Relaxed structures: Cu2ZnSnS4

In Cu2ZnSnS4, one S atom in 16 was replaced by P or Te. All runs used one cell of 32 atoms, in which the atoms and the lattice relaxed.

P substituting for S in Cu2ZnSnS4 (I-4), 1 in 16, relaxed in r2SCAN:
32
Lattice="-5.3931 5.3981 0.0057 5.4047 5.4096 0.0083 -0.0084 -5.4178 -10.8887" pbc="T T T"
Cu -0.034 -0.018 -10.864
Zn -2.716 2.65 -10.862
Zn 2.696 2.694 -10.875
S -1.417 -1.307 -9.566
S -4.04 1.242 -9.571
S 1.372 1.26 -9.573
S -1.377 4.101 -9.589
Cu -2.704 -0.004 -8.17
Cu 2.698 -0.027 -8.178
Sn 0.075 -2.631 -8.114
Sn -0.008 2.684 -8.143
S 3.969 1.316 -6.795
S 1.422 4.082 -6.752
P 1.546 -1.261 -6.716
S -1.443 1.282 -6.748
Zn 0.046 -0.043 -5.46
Zn -0.016 5.417 -5.464
Cu -2.692 2.71 -5.443
Cu 2.714 2.679 -5.44
S 1.293 1.453 -4.105
S -1.279 3.975 -4.099
S 4.08 3.98 -4.123
S 1.315 6.829 -4.128
Cu 0.002 2.703 -2.683
Sn -2.707 5.404 -2.723
Sn 2.685 5.386 -2.707
Cu -0.006 8.094 -2.728
S -1.29 1.38 -1.317
S -4.132 3.993 -1.334
S 1.264 4.011 -1.275
S -1.271 6.791 -1.317
Cu -0.003 -0.005 -0.02

P substituting for S in Cu2ZnSnS4 (I-4), 1 in 16, relaxed in PBEsol:
32
Lattice="-5.3515 5.3566 0.0051 5.3649 5.3699 0.0069 -0.0086 -5.3751 -10.8174" pbc="T T T"
Cu -0.035 -0.017 -10.794
Zn -2.694 2.629 -10.79
Zn 2.675 2.676 -10.807
S -1.416 -1.275 -9.51
S -4.003 1.213 -9.513
S 1.371 1.23 -9.522
S -1.375 4.093 -9.537
Sn 0.078 -2.605 -8.057
Cu -2.688 -0.006 -8.114
Cu 2.684 -0.015 -8.139
Sn -0.008 2.665 -8.09
P 1.559 -1.24 -6.661
S -1.454 1.262 -6.697
S 3.919 1.302 -6.748
S 1.435 4.063 -6.7
Zn 0.041 -0.037 -5.423
Cu -2.659 2.679 -5.394
Cu 2.693 2.663 -5.407
Zn -0.014 5.38 -5.431
S 1.275 1.465 -4.092
S -1.256 3.925 -4.084
S 4.06 3.93 -4.109
S 1.298 6.801 -4.112
Cu 0.004 2.683 -2.666
Sn 2.662 5.343 -2.69
Sn -2.686 5.363 -2.708
Cu -0.005 8.033 -2.712
S -1.259 1.378 -1.302
S -4.123 3.953 -1.319
S 1.232 3.969 -1.254
S -1.239 6.748 -1.302
Cu -0.003 -0.007 -0.022

P substituting for S in Cu2ZnSnS4 (I-4), 1 in 16, relaxed in HSE06:
32
Lattice="-5.4161 5.3942 0.0228 5.4681 5.4461 0.0061 -0.0092 -5.449 -10.985" pbc="T T T"
Zn 2.75 2.686 -10.95
Cu -0.023 -0.028 -10.947
Zn -2.709 2.646 -10.943
S -1.327 4.073 -9.661
S -1.402 -1.356 -9.632
S -4.059 1.256 -9.637
S 1.392 1.269 -9.628
Cu 2.734 -0.062 -8.253
Sn 0.061 -2.672 -8.191
Cu -2.716 -0.027 -8.241
Sn 0.026 2.686 -8.213
S 4.048 1.332 -6.876
P 1.533 -1.279 -6.802
S -1.405 1.289 -6.825
S 1.427 4.075 -6.82
Cu -2.649 2.697 -5.47
Cu 2.754 2.681 -5.493
Zn 0.019 5.429 -5.501
Zn 0.045 -0.077 -5.45
S 1.364 6.836 -4.153
S 1.327 1.42 -4.128
S -1.286 4.021 -4.117
S 4.093 4.028 -4.136
Cu 0.018 2.709 -2.698
Sn -2.702 5.409 -2.715
Sn 2.724 5.425 -2.721
Cu 0.028 8.122 -2.733
S -1.326 1.367 -1.342
S -4.107 3.998 -1.344
S 1.317 4.056 -1.308
S -1.289 6.798 -1.329
Cu 0.016 0.005 -0.027

Te substituting for S in Cu2ZnSnS4 (I-4), 1 in 16, relaxed in r2SCAN:
32
Lattice="-5.4579 5.4566 0.0009 5.4679 5.4666 0.0033 -0.0074 -5.4657 -10.8988" pbc="T T T"
Cu -0.041 -0.003 -10.877
Zn -2.732 2.69 -10.874
S -1.472 -1.306 -9.623
S -4.076 1.231 -9.623
S 1.389 1.322 -9.636
S -1.355 4.142 -9.639
Cu 2.877 0.141 -8.376
Sn -0.063 -2.781 -8.27
Cu -2.756 -0.018 -8.184
Sn 0.007 2.723 -8.171
S -1.454 1.306 -6.789
S 4.024 1.337 -6.776
S 1.437 4.132 -6.768
Te 1.547 -1.276 -6.717
Cu 2.73 2.737 -5.454
Zn 0.014 5.47 -5.464
Zn -0.115 0.107 -5.309
Cu -2.569 2.578 -5.255
S 1.328 1.5 -4.082
S -1.254 4.039 -4.075
S 4.091 4.03 -4.092
S 1.332 6.863 -4.087
Cu 0.014 2.739 -2.652
Sn 2.69 5.423 -2.659
Sn -2.724 5.471 -2.732
Cu -0.021 8.176 -2.74
S -4.182 4.049 -1.39
S -1.316 1.394 -1.323
S -1.293 6.863 -1.32
S 1.276 4.041 -1.233
Cu 0.005 -0.018 -0.068
Zn -2.765 2.751 -0.061

Te substituting for S in Cu2ZnSnS4 (I-4), 1 in 16, relaxed in PBEsol:
32
Lattice="-5.4175 5.4158 -0.0003 5.4263 5.4246 0.0021 -0.0068 -5.422 -10.8232" pbc="T T T"
Cu -0.039 0 -10.803
Zn -2.712 2.671 -10.798
S -1.472 -1.267 -9.565
S -4.037 1.203 -9.563
S 1.388 1.293 -9.58
S -1.352 4.136 -9.584
Cu 2.864 0.15 -8.32
Sn -0.067 -2.756 -8.214
Cu -2.739 -0.019 -8.129
Sn 0.007 2.704 -8.114
Te 1.554 -1.257 -6.665
S -1.467 1.283 -6.738
S 3.972 1.323 -6.717
S 1.448 4.112 -6.711
Cu 2.707 2.719 -5.416
Zn 0.014 5.432 -5.427
Zn -0.118 0.107 -5.27
Cu -2.545 2.555 -5.22
S 1.309 1.511 -4.065
S -1.234 3.987 -4.056
S 4.069 3.975 -4.073
S 1.313 6.835 -4.069
Sn -2.707 5.429 -2.715
Cu -0.023 8.111 -2.724
Cu 0.017 2.72 -2.636
Sn 2.668 5.38 -2.641
S -4.175 4.008 -1.374
S -1.282 1.393 -1.307
S -1.262 6.819 -1.303
S 1.244 3.999 -1.213
Cu 0.008 -0.017 -0.069
Zn -2.743 2.73 -0.063

Te substituting for S in Cu2ZnSnS4 (I-4), 1 in 16, relaxed in HSE06:
32
Lattice="-5.4946 5.4959 0.003 5.5066 5.5079 0.0071 -0.0101 -5.512 -10.9614" pbc="T T T"
Cu -0.044 -0.012 -10.935
Zn -2.755 2.702 -10.937
S -1.463 -1.362 -9.661
S -4.124 1.267 -9.665
S 1.378 1.356 -9.671
S -1.357 4.13 -9.675
Cu 2.889 0.13 -8.416
Sn -0.053 -2.803 -8.306
Cu -2.771 -0.022 -8.232
Sn 0.006 2.741 -8.216
Te 1.542 -1.296 -6.76
S -1.431 1.333 -6.838
S 4.082 1.352 -6.832
S 1.413 4.141 -6.818
Cu 2.754 2.752 -5.487
Zn 0.013 5.505 -5.493
Zn -0.108 0.109 -5.341
Cu -2.595 2.601 -5.284
S 1.356 1.477 -4.089
S -1.285 4.104 -4.084
S 4.106 4.095 -4.102
S 1.352 6.88 -4.098
Cu -0.017 8.239 -2.751
Cu 0.008 2.756 -2.666
Sn -2.743 5.51 -2.739
Sn 2.709 5.465 -2.676
S -4.177 4.093 -1.402
S -1.363 1.385 -1.342
S 1.318 4.087 -1.257
S -1.333 6.898 -1.336
Cu 0.003 -0.018 -0.065
Zn -2.783 2.766 -0.054
